Relaxed structures: Ga3PSb2

In Ga3PSb2, every Ga atom was replaced by B, Al or In. Each began in the structure of Ga3PSb2, and the atoms and the lattice relaxed within its symmetry.

Ga3PSb2 (P3m1), relaxed in r2SCAN (our DFT code):
{"group": "P3m1", "cell": {"a": 4.169, "c": 20.648}, "sites": [["Ga", "1a", 0, 0, 0.1673], ["Ga", "1a", 0, 0, 0.5185], ["Ga", "1a", 0, 0, 0.8155], ["Ga", "1c", "2/3", "1/3", 0.3428], ["Ga", "1c", "2/3", "1/3", 0.667], ["Ga", "1c", "2/3", "1/3", 0.9917], ["P", "1a", 0, 0, 0.6332], ["P", "1c", "2/3", "1/3", 0.7828], ["Sb", "1a", 0, 0, 0.2954], ["Sb", "1a", 0, 0, 0.9449], ["Sb", "1c", "2/3", "1/3", 0.1202], ["Sb", "1c", "2/3", "1/3", 0.4705]]}

Ga3PSb2 (P3m1), relaxed in PBEsol (our DFT code):
{"group": "P3m1", "cell": {"a": 4.153, "c": 20.578}, "sites": [["Ga", "1a", 0, 0, 0.1673], ["Ga", "1a", 0, 0, 0.5189], ["Ga", "1a", 0, 0, 0.815], ["Ga", "1c", "2/3", "1/3", 0.3431], ["Ga", "1c", "2/3", "1/3", 0.6669], ["Ga", "1c", "2/3", "1/3", 0.9915], ["P", "1a", 0, 0, 0.6337], ["P", "1c", "2/3", "1/3", 0.7828], ["Sb", "1a", 0, 0, 0.2954], ["Sb", "1a", 0, 0, 0.9445], ["Sb", "1c", "2/3", "1/3", 0.1199], ["Sb", "1c", "2/3", "1/3", 0.4707]]}

Ga3PSb2 (P3m1), relaxed in LDA (VASP):
{"group": "P3m1", "cell": {"a": 4.119, "c": 20.413}, "sites": [["Ga", "1a", 0, 0, 0.1673], ["Ga", "1a", 0, 0, 0.5188], ["Ga", "1a", 0, 0, 0.8151], ["Ga", "1c", "2/3", "1/3", 0.343], ["Ga", "1c", "2/3", "1/3", 0.6669], ["Ga", "1c", "2/3", "1/3", 0.9916], ["P", "1a", 0, 0, 0.6336], ["P", "1c", "2/3", "1/3", 0.7829], ["Sb", "1a", 0, 0, 0.2954], ["Sb", "1a", 0, 0, 0.9445], ["Sb", "1c", "2/3", "1/3", 0.1199], ["Sb", "1c", "2/3", "1/3", 0.4706]]}

Ga3PSb2 (P3m1), relaxed in HISS+SOC (our DFT code):
{"group": "P3m1", "cell": {"a": 4.144, "c": 20.522}, "sites": [["Ga", "1a", 0, 0, 0.1671], ["Ga", "1a", 0, 0, 0.5175], ["Ga", "1a", 0, 0, 0.8166], ["Ga", "1c", "2/3", "1/3", 0.3421], ["Ga", "1c", "2/3", "1/3", 0.6671], ["Ga", "1c", "2/3", "1/3", 0.9922], ["P", "1a", 0, 0, 0.6328], ["P", "1c", "2/3", "1/3", 0.7829], ["Sb", "1a", 0, 0, 0.2953], ["Sb", "1a", 0, 0, 0.9457], ["Sb", "1c", "2/3", "1/3", 0.1204], ["Sb", "1c", "2/3", "1/3", 0.4701]]}

B3PSb2 (P3m1), relaxed in r2SCAN (our DFT code):
{"group": "P3m1", "cell": {"a": 3.542, "c": 17.581}, "sites": [["B", "1a", 0, 0, 0.1676], ["B", "1a", 0, 0, 0.5187], ["B", "1a", 0, 0, 0.8155], ["B", "1c", "2/3", "1/3", 0.3425], ["B", "1c", "2/3", "1/3", 0.6671], ["B", "1c", "2/3", "1/3", 0.9926], ["P", "1a", 0, 0, 0.6303], ["P", "1c", "2/3", "1/3", 0.7805], ["Sb", "1a", 0, 0, 0.2963], ["Sb", "1a", 0, 0, 0.9463], ["Sb", "1c", "2/3", "1/3", 0.1214], ["Sb", "1c", "2/3", "1/3", 0.471]]}

B3PSb2 (P3m1), relaxed in PBEsol (our DFT code):
{"group": "P3m1", "cell": {"a": 3.523, "c": 17.492}, "sites": [["B", "1a", 0, 0, 0.1677], ["B", "1a", 0, 0, 0.5194], ["B", "1a", 0, 0, 0.8147], ["B", "1c", "2/3", "1/3", 0.3429], ["B", "1c", "2/3", "1/3", 0.6671], ["B", "1c", "2/3", "1/3", 0.9923], ["P", "1a", 0, 0, 0.6312], ["P", "1c", "2/3", "1/3", 0.7806], ["Sb", "1a", 0, 0, 0.2962], ["Sb", "1a", 0, 0, 0.9455], ["Sb", "1c", "2/3", "1/3", 0.1209], ["Sb", "1c", "2/3", "1/3", 0.4713]]}

B3PSb2 (P3m1), relaxed in LDA (VASP):
{"group": "P3m1", "cell": {"a": 3.511, "c": 17.438}, "sites": [["B", "1a", 0, 0, 0.1677], ["B", "1a", 0, 0, 0.5198], ["B", "1a", 0, 0, 0.8144], ["B", "1c", "2/3", "1/3", 0.3431], ["B", "1c", "2/3", "1/3", 0.6671], ["B", "1c", "2/3", "1/3", 0.9923], ["P", "1a", 0, 0, 0.6312], ["P", "1c", "2/3", "1/3", 0.7805], ["Sb", "1a", 0, 0, 0.2962], ["Sb", "1a", 0, 0, 0.9453], ["Sb", "1c", "2/3", "1/3", 0.1208], ["Sb", "1c", "2/3", "1/3", 0.4714]]}

B3PSb2 (P3m1), relaxed in HISS+SOC (our DFT code):
{"group": "P3m1", "cell": {"a": 3.513, "c": 17.435}, "sites": [["B", "1a", 0, 0, 0.1675], ["B", "1a", 0, 0, 0.5183], ["B", "1a", 0, 0, 0.8157], ["B", "1c", "2/3", "1/3", 0.3423], ["B", "1c", "2/3", "1/3", 0.6669], ["B", "1c", "2/3", "1/3", 0.9926], ["P", "1a", 0, 0, 0.6304], ["P", "1c", "2/3", "1/3", 0.7808], ["Sb", "1a", 0, 0, 0.2963], ["Sb", "1a", 0, 0, 0.9466], ["Sb", "1c", "2/3", "1/3", 0.1215], ["Sb", "1c", "2/3", "1/3", 0.4709]]}

Al3PSb2 (P3m1), relaxed in r2SCAN (our DFT code):
{"group": "P3m1", "cell": {"a": 4.19, "c": 20.761}, "sites": [["Al", "1a", 0, 0, 0.167], ["Al", "1a", 0, 0, 0.5196], ["Al", "1a", 0, 0, 0.8147], ["Al", "1c", "2/3", "1/3", 0.343], ["Al", "1c", "2/3", "1/3", 0.6676], ["Al", "1c", "2/3", "1/3", 0.991], ["P", "1a", 0, 0, 0.6346], ["P", "1c", "2/3", "1/3", 0.7825], ["Sb", "1a", 0, 0, 0.2955], ["Sb", "1a", 0, 0, 0.9434], ["Sb", "1c", "2/3", "1/3", 0.1195], ["Sb", "1c", "2/3", "1/3", 0.4713]]}

Al3PSb2 (P3m1), relaxed in LDA (VASP):
{"group": "P3m1", "cell": {"a": 4.159, "c": 20.602}, "sites": [["Al", "1a", 0, 0, 0.167], ["Al", "1a", 0, 0, 0.5204], ["Al", "1a", 0, 0, 0.8138], ["Al", "1c", "2/3", "1/3", 0.3434], ["Al", "1c", "2/3", "1/3", 0.6674], ["Al", "1c", "2/3", "1/3", 0.9906], ["P", "1a", 0, 0, 0.6354], ["P", "1c", "2/3", "1/3", 0.7826], ["Sb", "1a", 0, 0, 0.2955], ["Sb", "1a", 0, 0, 0.9427], ["Sb", "1c", "2/3", "1/3", 0.1191], ["Sb", "1c", "2/3", "1/3", 0.4717]]}

Al3PSb2 (P3m1), relaxed in HISS+SOC (our DFT code):
{"group": "P3m1", "cell": {"a": 4.17, "c": 20.656}, "sites": [["Al", "1a", 0, 0, 0.167], ["Al", "1a", 0, 0, 0.5195], ["Al", "1a", 0, 0, 0.8148], ["Al", "1c", "2/3", "1/3", 0.3429], ["Al", "1c", "2/3", "1/3", 0.6675], ["Al", "1c", "2/3", "1/3", 0.9911], ["P", "1a", 0, 0, 0.6345], ["P", "1c", "2/3", "1/3", 0.7826], ["Sb", "1a", 0, 0, 0.2955], ["Sb", "1a", 0, 0, 0.9436], ["Sb", "1c", "2/3", "1/3", 0.1196], ["Sb", "1c", "2/3", "1/3", 0.4713]]}

In3PSb2 (P3m1), relaxed in r2SCAN (our DFT code):
{"group": "P3m1", "cell": {"a": 4.474, "c": 22.122}, "sites": [["In", "1a", 0, 0, 0.1672], ["In", "1a", 0, 0, 0.5185], ["In", "1a", 0, 0, 0.8152], ["In", "1c", "2/3", "1/3", 0.3429], ["In", "1c", "2/3", "1/3", 0.6669], ["In", "1c", "2/3", "1/3", 0.9915], ["P", "1a", 0, 0, 0.6344], ["P", "1c", "2/3", "1/3", 0.7837], ["Sb", "1a", 0, 0, 0.2951], ["Sb", "1a", 0, 0, 0.9444], ["Sb", "1c", "2/3", "1/3", 0.1197], ["Sb", "1c", "2/3", "1/3", 0.4704]]}

In3PSb2 (P3m1), relaxed in PBEsol (our DFT code):
{"group": "P3m1", "cell": {"a": 4.448, "c": 21.996}, "sites": [["In", "1a", 0, 0, 0.1672], ["In", "1a", 0, 0, 0.5187], ["In", "1a", 0, 0, 0.8149], ["In", "1c", "2/3", "1/3", 0.343], ["In", "1c", "2/3", "1/3", 0.6668], ["In", "1c", "2/3", "1/3", 0.9914], ["P", "1a", 0, 0, 0.6348], ["P", "1c", "2/3", "1/3", 0.7837], ["Sb", "1a", 0, 0, 0.2951], ["Sb", "1a", 0, 0, 0.9441], ["Sb", "1c", "2/3", "1/3", 0.1195], ["Sb", "1c", "2/3", "1/3", 0.4705]]}

In3PSb2 (P3m1), relaxed in LDA (VASP):
{"group": "P3m1", "cell": {"a": 4.408, "c": 21.811}, "sites": [["In", "1a", 0, 0, 0.1673], ["In", "1a", 0, 0, 0.5186], ["In", "1a", 0, 0, 0.8151], ["In", "1c", "2/3", "1/3", 0.343], ["In", "1c", "2/3", "1/3", 0.6668], ["In", "1c", "2/3", "1/3", 0.9915], ["P", "1a", 0, 0, 0.6347], ["P", "1c", "2/3", "1/3", 0.7838], ["Sb", "1a", 0, 0, 0.295], ["Sb", "1a", 0, 0, 0.9441], ["Sb", "1c", "2/3", "1/3", 0.1195], ["Sb", "1c", "2/3", "1/3", 0.4704]]}

In3PSb2 (P3m1), relaxed in HISS+SOC (our DFT code):
{"group": "P3m1", "cell": {"a": 4.436, "c": 21.849}, "sites": [["In", "1a", 0, 0, 0.1668], ["In", "1a", 0, 0, 0.517], ["In", "1a", 0, 0, 0.8167], ["In", "1c", "2/3", "1/3", 0.3417], ["In", "1c", "2/3", "1/3", 0.6668], ["In", "1c", "2/3", "1/3", 0.992], ["P", "1a", 0, 0, 0.6339], ["P", "1c", "2/3", "1/3", 0.784], ["Sb", "1a", 0, 0, 0.2951], ["Sb", "1a", 0, 0, 0.9454], ["Sb", "1c", "2/3", "1/3", 0.1202], ["Sb", "1c", "2/3", "1/3", 0.47]]}

Al3PSb2 (P3m1), held on the lattice of Ga3PSb2, relaxed in r2SCAN (our DFT code):
{"group": "P3m1", "cell": {"a": 4.169, "c": 20.65}, "sites": [["Al", "1a", 0, 0, 0.167], ["Al", "1a", 0, 0, 0.5198], ["Al", "1a", 0, 0, 0.8145], ["Al", "1c", "2/3", "1/3", 0.3431], ["Al", "1c", "2/3", "1/3", 0.6675], ["Al", "1c", "2/3", "1/3", 0.991], ["P", "1a", 0, 0, 0.6348], ["P", "1c", "2/3", "1/3", 0.7827], ["Sb", "1a", 0, 0, 0.2954], ["Sb", "1a", 0, 0, 0.9433], ["Sb", "1c", "2/3", "1/3", 0.1194], ["Sb", "1c", "2/3", "1/3", 0.4713]]}

Al3PSb2 (P3m1), held on the lattice of Ga3PSb2, relaxed in PBEsol (our DFT code):
{"group": "P3m1", "cell": {"a": 4.153, "c": 20.577}, "sites": [["Al", "1a", 0, 0, 0.167], ["Al", "1a", 0, 0, 0.5204], ["Al", "1a", 0, 0, 0.8137], ["Al", "1c", "2/3", "1/3", 0.3434], ["Al", "1c", "2/3", "1/3", 0.6674], ["Al", "1c", "2/3", "1/3", 0.9907], ["P", "1a", 0, 0, 0.6357], ["P", "1c", "2/3", "1/3", 0.7827], ["Sb", "1a", 0, 0, 0.2954], ["Sb", "1a", 0, 0, 0.9426], ["Sb", "1c", "2/3", "1/3", 0.1191], ["Sb", "1c", "2/3", "1/3", 0.4716]]}

Al3PSb2 (P3m1), held on the lattice of Ga3PSb2, relaxed in LDA (VASP):
{"group": "P3m1", "cell": {"a": 4.119, "c": 20.413}, "sites": [["Al", "1a", 0, 0, 0.1671], ["Al", "1a", 0, 0, 0.5208], ["Al", "1a", 0, 0, 0.8134], ["Al", "1c", "2/3", "1/3", 0.3436], ["Al", "1c", "2/3", "1/3", 0.6674], ["Al", "1c", "2/3", "1/3", 0.9905], ["P", "1a", 0, 0, 0.636], ["P", "1c", "2/3", "1/3", 0.7828], ["Sb", "1a", 0, 0, 0.2954], ["Sb", "1a", 0, 0, 0.9422], ["Sb", "1c", "2/3", "1/3", 0.1189], ["Sb", "1c", "2/3", "1/3", 0.4718]]}

Al3PSb2 (P3m1), held on the lattice of Ga3PSb2, relaxed in HISS+SOC (our DFT code):
{"group": "P3m1", "cell": {"a": 4.144, "c": 20.522}, "sites": [["Al", "1a", 0, 0, 0.167], ["Al", "1a", 0, 0, 0.5197], ["Al", "1a", 0, 0, 0.8146], ["Al", "1c", "2/3", "1/3", 0.3429], ["Al", "1c", "2/3", "1/3", 0.6675], ["Al", "1c", "2/3", "1/3", 0.991], ["P", "1a", 0, 0, 0.6348], ["P", "1c", "2/3", "1/3", 0.7828], ["Sb", "1a", 0, 0, 0.2954], ["Sb", "1a", 0, 0, 0.9434], ["Sb", "1c", "2/3", "1/3", 0.1195], ["Sb", "1c", "2/3", "1/3", 0.4713]]}
